Computed properties of PtPd2Au (P4/mmm)

This crystal was built from PtPd2Cu (P4/mmm) by replacing Cu by Au.

The geometry is from r2SCAN (our DFT code, 500 eV cutoff) under symmetry constraints. Values from the hybrid HSE06 (our DFT code) follow a separate relaxation.

Computing times, on virtual CPUs of a shared AMD EPYC server
Method | k-points | One run
r2SCAN (our DFT code) | 10×10×10 | 36 s on 1 CPU
r2SCAN+rVV10 (our DFT code) | 10×10×10 | 22 s on 1 CPU
r2SCAN-L (VASP) | 10×10×10 | not given
HSE06 (our DFT code) | 8×8×8 | 31 s on 4 CPUs
HSEsol (our DFT code) | 8×8×8 | 31 s on 4 CPUs
PBEsol+DMFT (w2dynamics) | 14×14×14 | not given
One run is the wall time to compute the 4-atom cell from scratch, at fixed geometry with those k-points, plus any analysis of its bands, orbitals and charges, which differs between methods. DMFT's k-points and times are for primitive cells, which can have fewer atoms, and one run covers its bands and all the iterations of its loop.

The plasma energy is the unscreened one, from the bands' slopes on the Fermi surface, which was sampled on a fine grid of its own, and not on the k-mesh. It is not the plasmon's energy, which is shifted by transitions between bands. Among metals that have been measured, Drude fits to optical data mostly come within 10% of such values for simple and noble metals. They are up to about 40% lower for transition metals and their compounds, and lower still for strongly correlated ones. The mean over directions is a root mean square. Spin-orbit coupling can matter with Au and Pt: in tests on metals with 5d elements, it lowered the plasma energy by 5% typically and 17% at most. The resistivity is only the part that phonons cause in a perfect, ordered crystal, by the Boltzmann equation with harmonic phonons and no thermal expansion. In tests, half of 74 compounds measured 1.1 to 2 times r2SCAN's value, or 1.2 to 2.1 times PBEsol's, in part from their defects. A quarter measured more, carbides often several times as much, and a few about a third less than was computed. Spin-orbit coupling is left out, and can matter with Au or Pt: in tests with Ta, W, Re, Ir and Pt, leaving it out put the resistivity 4 to 36% low. The mean over directions is the inverse of the mean conductivity, and is near a polycrystal's value. HSE06 tends to make a metal's bands too wide and its moments too large, so a GGA is often nearer to measurement.

Property | Method and value
Formation energy (eV/atom) | r2SCAN gives −0.034, HSE06 gives −0.042
Volume per atom (Å³) | r2SCAN gives 15.61, HSE06 gives 15.58
Resistivity from phonons at 300 K (mean over directions), in μΩ cm | r2SCAN gives 7.30
Drude plasma energy (mean over directions), in eV | r2SCAN gives 6.67

It has no band gap in r2SCAN, and the states at the Fermi level are mainly Pd d and Pt d. It has none in HSE06 or HSEsol either. Dynamical mean-field theory (PBEsol+DMFT in w2dynamics; U = 5.1 eV and J = 0.7 eV on Pd d) describes the paramagnet at 600 K. Such results depend on U and J. The paramagnet is a Fermi liquid. It has a mass enhancement of 1.1 and no large unscreened d moment.

At 0 K, r2SCAN finds no imaginary vibration in a supercell of 256 atoms.

The crystal is tetragonal (P4/mmm). Its primitive cell in POSCAR format:
PtPd2Au
1.0
3.9989 0 0
0 3.9989 0
0 0 3.9034
Au Pd Pt
1 2 1
Direct
0.5 0.5 0
0 0.5 0.5
0.5 0 0.5
0 0 0